Relaxed structures: NbH

The outermost plane of H on both faces of a (001) film of NbH was replaced by F, Cl or Br. The film has 8 atoms in its cell. They relaxed, at the in-plane lattice that an earlier step gave it.

A (001) film of NbH, about 8 Å thick, relaxed in PBEsol (Quantum ESPRESSO):
8
Lattice="3.1587 0 0 0 3.1587 0 0 0 18.8903" pbc="T T F"
H 0 0 6.393
Nb 1.579 1.579 6.652
Nb 0 0 8.391
H 1.579 1.579 8.521
H 0 0 10.37
Nb 1.579 1.579 10.499
Nb 0 0 12.239
H 1.579 1.579 12.497

A (001) film of NbH, about 8 Å thick, with F for the outermost H, relaxed in PBEsol (Quantum ESPRESSO):
8
Lattice="3.1587 0 0 0 3.1587 0 0 0 19.1024" pbc="T T F"
F 0 0 5.376
Nb 1.579 1.579 6.648
H 1.579 1.579 8.532
Nb 0 0 8.592
Nb 1.579 1.579 10.51
H 0 0 10.57
Nb 0 0 12.454
F 1.579 1.579 13.726

A (001) film of NbH, about 8 Å thick, with Cl for the outermost H, relaxed in PBEsol (Quantum ESPRESSO):
8
Lattice="3.1587 0 0 0 3.1587 0 0 0 19.1024" pbc="T T F"
Cl 0 0 5.073
Nb 1.579 1.579 6.531
H 1.579 1.579 8.485
Nb 0 0 8.628
Nb 1.579 1.579 10.474
H 0 0 10.618
Nb 0 0 12.572
Cl 1.579 1.579 14.03

A (001) film of NbH, about 8 Å thick, with Br for the outermost H, relaxed in PBEsol (Quantum ESPRESSO):
8
Lattice="3.1587 0 0 0 3.1587 0 0 0 19.1024" pbc="T T F"
Br 0 0 4.947
Nb 1.579 1.579 6.534
H 1.579 1.579 8.489
Nb 0 0 8.634
Nb 1.579 1.579 10.468
H 0 0 10.614
Nb 0 0 12.568
Br 1.579 1.579 14.155
